Relaxed structures: Ba2PtNi

One point defect at a time was put into Ba2PtNi: Ni vacancy; Ba vacancy (site 2 of 2); H interstitial. The perfect cell has 28 atoms. Its lattice was held, and the atoms relaxed.

Ba2PtNi (R3m), spin-polarized, relaxed in r2SCAN:
{"group": "R3m", "cell": {"a": 4.369, "c": 25.634}, "sites": [["Ba", "3a", 0, 0, 0.8378], ["Ba", "3a", 0, 0, 0.9988], ["Ni", "3a", 0, 0, 0.5851], ["Pt", "3a", 0, 0, 0.2516]]}

A neutral Ni vacancy in Ba2PtNi (R3m), 28-atom cell, spin-polarized, relaxed in r2SCAN:
{"group": "R3", "cell": {"a": 11.559, "c": 25.634}, "sites": [["Ba", "3a", 0, 0, 0.5721], ["Ba", "3a", 0, 0, 0.735], ["Ba", "9b", 0.0501, 0.2384, 0.238], ["Ba", "9b", 0.0507, 0.2386, 0.4013], ["Ba", "9b", 0.1468, 0.713, 0.5771], ["Ba", "9b", 0.1468, 0.7127, 0.7292], ["Ni", "9b", 0.0446, 0.2312, 0.6532], ["Ni", "9b", 0.1439, 0.7079, 0.9861], ["Pt", "3a", 0, 0, 0.3195], ["Pt", "9b", 0.0521, 0.2584, 0.9864], ["Pt", "9b", 0.144, 0.7146, 0.32]]}

A neutral Ni vacancy in Ba2PtNi (R3m), 28-atom cell, spin-polarized, relaxed in PBEsol:
{"group": "R3", "cell": {"a": 11.43, "c": 24.807}, "sites": [["Ba", "3a", 0, 0, 0.2646], ["Ba", "3a", 0, 0, 0.4294], ["Ba", "9b", 0.0462, 0.8132, 0.9358], ["Ba", "9b", 0.0462, 0.8132, 0.0913], ["Ba", "9b", 0.1442, 0.4282, 0.4294], ["Ba", "9b", 0.1443, 0.4273, 0.2643], ["Ni", "9b", 0.0421, 0.8104, 0.6804], ["Ni", "9b", 0.1462, 0.4349, 0.0138], ["Pt", "3a", 0, 0, 0.68], ["Pt", "9b", 0.0471, 0.8097, 0.3469], ["Pt", "9b", 0.1301, 0.4124, 0.6801]]}

A neutral Ba vacancy (site 2 of 2) in Ba2PtNi (R3m), 28-atom cell, spin-polarized, relaxed in r2SCAN:
{"group": "R3", "cell": {"a": 11.559, "c": 25.634}, "sites": [["Ba", "3a", 0, 0, 0.7159], ["Ba", "9b", 0.0504, 0.2385, 0.3831], ["Ba", "9b", 0.0539, 0.2466, 0.5429], ["Ba", "9b", 0.1406, 0.7203, 0.8761], ["Ba", "9b", 0.1418, 0.7147, 0.7165], ["Ni", "3a", 0, 0, 0.1302], ["Ni", "9b", 0.047, 0.2362, 0.7939], ["Ni", "9b", 0.1429, 0.7144, 0.1298], ["Pt", "3a", 0, 0, 0.4649], ["Pt", "9b", 0.0473, 0.238, 0.1298], ["Pt", "9b", 0.1428, 0.7136, 0.4606]]}

A neutral Ba vacancy (site 2 of 2) in Ba2PtNi (R3m), 28-atom cell, spin-polarized, relaxed in PBEsol:
{"group": "R3", "cell": {"a": 11.43, "c": 24.807}, "sites": [["Ba", "3a", 0, 0, 0.2854], ["Ba", "9b", 0.0482, 0.8087, 0.9514], ["Ba", "9b", 0.0523, 0.8069, 0.7894], ["Ba", "9b", 0.1409, 0.4209, 0.1226], ["Ba", "9b", 0.1449, 0.4281, 0.2847], ["Ni", "3a", 0, 0, 0.8698], ["Ni", "9b", 0.0475, 0.809, 0.537], ["Ni", "9b", 0.1443, 0.4305, 0.8724], ["Pt", "3a", 0, 0, 0.5352], ["Pt", "9b", 0.0472, 0.8099, 0.2058], ["Pt", "9b", 0.1421, 0.4285, 0.5369]]}

A neutral H interstitial in Ba2PtNi (R3m), 28-atom cell, spin-polarized, relaxed in r2SCAN:
{"group": "R3", "cell": {"a": 11.559, "c": 25.634}, "sites": [["Ba", "3a", 0, 0, 0.1439], ["Ba", "3a", 0, 0, 0.3053], ["Ba", "9b", 0.0476, 0.2324, 0.8085], ["Ba", "9b", 0.0505, 0.2386, 0.9713], ["Ba", "9b", 0.1452, 0.7167, 0.1445], ["Ba", "9b", 0.1491, 0.7133, 0.3075], ["H", "3a", 0, 0, 0.7226], ["Ni", "3a", 0, 0, 0.5588], ["Ni", "9b", 0.0465, 0.2378, 0.2246], ["Ni", "9b", 0.1422, 0.7145, 0.5573], ["Pt", "3a", 0, 0, 0.8908], ["Pt", "9b", 0.0481, 0.239, 0.5584], ["Pt", "9b", 0.1417, 0.7131, 0.8912]]}

A neutral H interstitial in Ba2PtNi (R3m), 28-atom cell, spin-polarized, relaxed in PBEsol:
{"group": "R3", "cell": {"a": 11.43, "c": 24.807}, "sites": [["Ba", "3a", 0, 0, 0.6937], ["Ba", "3a", 0, 0, 0.8568], ["Ba", "9b", 0.0463, 0.8161, 0.3583], ["Ba", "9b", 0.0496, 0.811, 0.5233], ["Ba", "9b", 0.1445, 0.4275, 0.6943], ["Ba", "9b", 0.1487, 0.4351, 0.8591], ["H", "3a", 0, 0, 0.2769], ["Ni", "3a", 0, 0, 0.4423], ["Ni", "9b", 0.0482, 0.8089, 0.1091], ["Ni", "9b", 0.142, 0.4291, 0.4421], ["Pt", "3a", 0, 0, 0.1085], ["Pt", "9b", 0.0464, 0.8083, 0.7754], ["Pt", "9b", 0.1422, 0.4278, 0.1085]]}
